Relaxed structures: Li3PS4

Films of Li3PS4 with (100) faces were cut to different thicknesses. Each has the bulk's composition, and bare surfaces. Indices refer to the conventional cell of the ordered crystal (I-42m). The in-plane lattice was held at the bulk's, and all atoms relaxed.

The (100) surface of Li3PS4 (I-42m), 5.6 Å film, relaxed in PBE (GPAW):
16
Lattice="5.5942 0 0 0 10.2211 0 0 0 18.1872" pbc="T T F"
S 3.874 3.889 6.575
S 1.72 6.332 6.575
Li 5.571 2.943 7.848
P 2.797 5.111 7.754
Li 0.023 7.278 7.848
Li 2.797 0 7.994
S 4.475 1.185 9.048
S 1.119 9.036 9.048
S 1.678 3.926 9.139
S 3.916 6.295 9.139
Li 0 5.111 10.193
Li 2.774 2.167 10.339
Li 2.82 8.054 10.339
P 0 0 10.433
S 1.077 1.221 11.613
S 4.517 9 11.613

The (100) surface of Li3PS4 (I-42m), 8.4 Å film, relaxed in PBE (GPAW):
24
Lattice="5.5942 0 0 0 10.2211 0 0 0 20.9843" pbc="T T F"
S 3.733 3.764 6.394
S 1.861 6.457 6.394
P 2.797 5.111 7.58
Li 5.458 3.022 7.709
Li 0.136 7.199 7.709
Li 2.797 0 8.217
S 1.56 4.007 8.904
S 4.034 6.214 8.904
S 4.462 1.245 9.271
S 1.133 8.976 9.271
P 0 0 10.492
Li 2.797 2.742 10.492
Li 0 5.111 10.492
Li 2.797 7.479 10.492
S 1.133 1.245 11.713
S 4.462 8.976 11.713
S 4.034 4.007 12.08
S 1.56 6.214 12.08
Li 2.797 0 12.767
Li 0.136 3.022 13.275
Li 5.458 7.199 13.275
P 2.797 5.111 13.404
S 1.861 3.764 14.591
S 3.733 6.457 14.591

The (100) surface of Li3PS4 (I-42m), 11.2 Å film, relaxed in PBE (GPAW):
32
Lattice="5.5942 0 0 0 10.2211 0 0 0 23.7814" pbc="T T F"
S 3.7 3.743 6.486
S 1.894 6.478 6.486
Li 5.537 3.032 7.682
P 2.797 5.111 7.675
Li 0.058 7.189 7.682
Li 2.797 0 8.272
S 1.547 4.036 9.001
S 4.048 6.185 9.001
S 4.516 1.281 9.168
S 1.078 8.94 9.168
P 0 0 10.418
Li 2.863 2.671 10.434
Li 2.731 7.55 10.434
Li 0 5.111 10.573
S 1.243 1.174 11.572
S 4.351 9.047 11.572
S 4.04 3.936 12.209
S 1.554 6.285 12.209
Li 2.797 0 13.208
Li 0.066 2.44 13.347
Li 5.528 7.781 13.347
P 2.797 5.111 13.363
S 1.719 3.829 14.613
S 3.875 6.392 14.613
S 4.344 1.075 14.781
S 1.25 9.146 14.781
Li 0 5.111 15.51
P 0 0 16.106
Li 2.74 2.078 16.1
Li 2.855 8.143 16.1
S 0.903 1.367 17.296
S 4.691 8.854 17.296

The (100) surface of Li3PS4 (I-42m), 14.0 Å film, relaxed in PBE (GPAW):
40
Lattice="5.5942 0 0 0 10.2211 0 0 0 26.5784" pbc="T T F"
S 3.691 3.735 6.465
S 1.904 6.486 6.465
Li 5.519 3.033 7.672
P 2.797 5.111 7.654
Li 0.075 7.189 7.672
Li 2.797 0 8.278
S 1.535 4.041 8.973
S 4.059 6.18 8.973
S 4.518 1.277 9.197
S 1.076 8.944 9.197
Li 2.809 2.648 10.411
Li 2.785 7.573 10.411
P 0 0 10.452
Li 0 5.111 10.572
S 1.242 1.158 11.627
S 4.353 9.063 11.627
S 3.993 3.893 12.117
S 1.602 6.328 12.117
Li 2.797 0 13.289
Li 0 2.499 13.289
P 2.797 5.111 13.289
Li 0 7.722 13.289
S 1.602 3.893 14.461
S 3.993 6.328 14.461
S 4.353 1.158 14.952
S 1.242 9.063 14.952
Li 0 5.111 16.007
P 0 0 16.127
Li 2.785 2.648 16.167
Li 2.809 7.573 16.167
S 1.076 1.277 17.381
S 4.518 8.944 17.381
S 4.059 4.041 17.606
S 1.535 6.18 17.606
Li 2.797 0 18.3
Li 0.075 3.033 18.906
P 2.797 5.111 18.924
Li 5.519 7.189 18.906
S 1.904 3.735 20.113
S 3.691 6.486 20.113
